Relaxed structures: TiNbV2N4

Biaxial strain was applied to TiNbV2N4 in the (110) plane. Positive strain is tensile. The atoms and the rest of the lattice relaxed, so that the only stress is the imposed one.

TiNbV2N4 (P4/mmm), -2% biaxial strain in the (110) plane, relaxed in r2SCAN (VASP):
{"group": "Cmmm", "cell": {"a": 4.151, "b": 4.278, "c": 8.279}, "sites": [["N", "2b", 0, 0.5, 0], ["N", "2c", 0, 0.5, 0.5], ["N", "4k", 0, 0, 0.2448], ["Nb", "2d", 0, 0, 0.5], ["Ti", "2a", 0, 0, 0], ["V", "4l", 0, 0.5, 0.2454]]}

TiNbV2N4 (P4/mmm), -2% biaxial strain in the (110) plane, relaxed in PBEsol (VASP):
{"group": "Cmmm", "cell": {"a": 4.121, "b": 4.244, "c": 8.212}, "sites": [["N", "2b", 0, 0.5, 0], ["N", "2c", 0, 0.5, 0.5], ["N", "4k", 0, 0, 0.2447], ["Nb", "2d", 0, 0, 0.5], ["Ti", "2a", 0, 0, 0], ["V", "4l", 0, 0.5, 0.2449]]}

TiNbV2N4 (P4/mmm), -1% biaxial strain in the (110) plane, relaxed in r2SCAN (VASP):
{"group": "Cmmm", "cell": {"a": 4.193, "b": 4.258, "c": 8.364}, "sites": [["N", "2b", 0, 0.5, 0], ["N", "2c", 0, 0.5, 0.5], ["N", "4k", 0, 0, 0.245], ["Nb", "2d", 0, 0, 0.5], ["Ti", "2a", 0, 0, 0], ["V", "4l", 0, 0.5, 0.2451]]}

TiNbV2N4 (P4/mmm), -1% biaxial strain in the (110) plane, relaxed in PBEsol (VASP):
{"group": "Cmmm", "cell": {"a": 4.163, "b": 4.225, "c": 8.296}, "sites": [["N", "2b", 0, 0.5, 0], ["N", "2c", 0, 0.5, 0.5], ["N", "4k", 0, 0, 0.2449], ["Nb", "2d", 0, 0, 0.5], ["Ti", "2a", 0, 0, 0], ["V", "4l", 0, 0.5, 0.2447]]}

TiNbV2N4 (P4/mmm), +1% biaxial strain in the (110) plane, relaxed in r2SCAN (VASP):
{"group": "Cmmm", "cell": {"a": 4.212, "b": 4.278, "c": 8.533}, "sites": [["N", "2b", 0, 0.5, 0], ["N", "2c", 0, 0.5, 0.5], ["N", "4k", 0, 0, 0.2453], ["Nb", "2d", 0, 0, 0.5], ["Ti", "2a", 0, 0, 0], ["V", "4l", 0, 0.5, 0.2449]]}

TiNbV2N4 (P4/mmm), +1% biaxial strain in the (110) plane, relaxed in PBEsol (VASP):
{"group": "Cmmm", "cell": {"a": 4.184, "b": 4.247, "c": 8.464}, "sites": [["N", "2b", 0, 0.5, 0], ["N", "2c", 0, 0.5, 0.5], ["N", "4k", 0, 0, 0.2452], ["Nb", "2d", 0, 0, 0.5], ["Ti", "2a", 0, 0, 0], ["V", "4l", 0, 0.5, 0.2442]]}

TiNbV2N4 (P4/mmm), +2% biaxial strain in the (110) plane, relaxed in r2SCAN (VASP):
{"group": "Cmmm", "cell": {"a": 4.193, "b": 4.32, "c": 8.617}, "sites": [["N", "2b", 0, 0.5, 0], ["N", "2c", 0, 0.5, 0.5], ["N", "4k", 0, 0, 0.2454], ["Nb", "2d", 0, 0, 0.5], ["Ti", "2a", 0, 0, 0], ["V", "4l", 0, 0.5, 0.2448]]}

TiNbV2N4 (P4/mmm), +2% biaxial strain in the (110) plane, relaxed in PBEsol (VASP):
{"group": "Cmmm", "cell": {"a": 4.166, "b": 4.289, "c": 8.548}, "sites": [["N", "2b", 0, 0.5, 0], ["N", "2c", 0, 0.5, 0.5], ["N", "4k", 0, 0, 0.2454], ["Nb", "2d", 0, 0, 0.5], ["Ti", "2a", 0, 0, 0], ["V", "4l", 0, 0.5, 0.244]]}

TiNbV2N4 (P4/mmm), +2% biaxial strain in the (110) plane, other dimensions held, relaxed in r2SCAN (VASP):
{"group": "Cmmm", "cell": {"a": 4.235, "b": 4.32, "c": 8.617}, "sites": [["N", "2b", 0, 0.5, 0], ["N", "2c", 0, 0.5, 0.5], ["N", "4k", 0, 0, 0.2455], ["Nb", "2d", 0, 0, 0.5], ["Ti", "2a", 0, 0, 0], ["V", "4l", 0, 0.5, 0.2445]]}

TiNbV2N4 (P4/mmm), +2% biaxial strain in the (110) plane, other dimensions held, relaxed in PBEsol (VASP):
{"group": "Cmmm", "cell": {"a": 4.205, "b": 4.289, "c": 8.548}, "sites": [["N", "2b", 0, 0.5, 0], ["N", "2c", 0, 0.5, 0.5], ["N", "4k", 0, 0, 0.2455], ["Nb", "2d", 0, 0, 0.5], ["Ti", "2a", 0, 0, 0], ["V", "4l", 0, 0.5, 0.2436]]}
